Crystal record: W2Mo3S2Se8 (Cm)

The starting structure is that of MoSe2 (R3m), with 1/5 of the Se replaced by S and 2/5 of the Mo replaced by W in one ordered arrangement.

Method
The geometry is from r2SCAN+D3(BJ) (our DFT code, 500 eV cutoff) under symmetry constraints. Single-point runs followed with the hybrid HSE06+D3(BJ) (our DFT code). Values from rVV10 (our DFT code) follow a separate relaxation.

Computing times, on virtual CPUs of a shared AMD EPYC server
Method | k-points | One run
r2SCAN+D3(BJ) (our DFT code) | 7×7×7 | 3.2 min on 4 CPUs
r2SCAN+D3(BJ) (VASP) | 7×7×7 | not given
rVV10 (our DFT code) | 7×7×7 | 1.9 min on 4 CPUs
OFR2 (VASP) | 7×7×7 | not given
r2SCAN+D3(BJ)-ATM (our DFT code) | 7×7×7 | 92 s on 4 CPUs
HSE12s (our DFT code) | 5×5×5 | 2.8 min on 8 CPUs
HSE06+D3(BJ) (our DFT code) | 5×5×5 | 2.6 min on 8 CPUs
One run is the wall time to compute the 15-atom cell from scratch, at fixed geometry with those k-points, plus any analysis of its bands, orbitals and charges, which differs between methods. Semilocal runs correct the energies, forces and stresses of HSE12s (our DFT code) and HSE06+D3(BJ) (our DFT code) for a coarse k-mesh, and a single run's time leaves them out.

Spin-orbit coupling is left out of the properties listed below, though the crystal holds W. The formation energy's elemental references include the S8 molecule. The HSE06+D3(BJ) k-mesh is coarse, which can put its gap about 0.05 eV off.

Properties
Property | r2SCAN+D3(BJ) | HSE06+D3(BJ) | rVV10
Band gap (eV) | 1.02 | 1.41 | 0.83
Formation energy (eV/atom) | −0.763 | n/a | −0.618
Volume per atom (Å³) | 20.02 | n/a | 20.80
Harmonic-mean hole mass (m_e) | 0.84 | 0.77 | 0.89

In r2SCAN+D3(BJ) the gap is indirect; the valence edge is mainly Mo d and W d.

Stability
At 0 K, the machine-learned potential PET-MAD-S 1.6+D3(BJ) finds no imaginary vibration in a supercell of 30 atoms.

Structure
data_W2Mo3S2Se8
_symmetry_space_group_name_H-M 'Cm'
_symmetry_Int_Tables_number 8
_cell_length_a 13.066
_cell_length_b 3.276
_cell_length_c 14.756
_cell_angle_alpha 90
_cell_angle_beta 108.02
_cell_angle_gamma 90
loop_
_atom_site_label
_atom_site_fract_x
_atom_site_fract_y
_atom_site_fract_z
S1 0.8388 0 0.4522
S2 0.8277 0 0.8818
Se1 0.4128 0 0.0804
Se2 0.6554 0 0.051
Se3 0.0106 0 0.2825
Se4 0.2533 0 0.2533
Se5 0.6076 0 0.484
Se6 0.2152 0 0.6858
Se7 0.4518 0 0.6467
Se8 0.0588 0 0.8491
Mo1 0.6645 0 0.3354
Mo2 0.2626 0 0.5324
Mo3 0.8692 0 0.734
W1 0.0671 0 0.1338
W2 0.4691 0 0.9312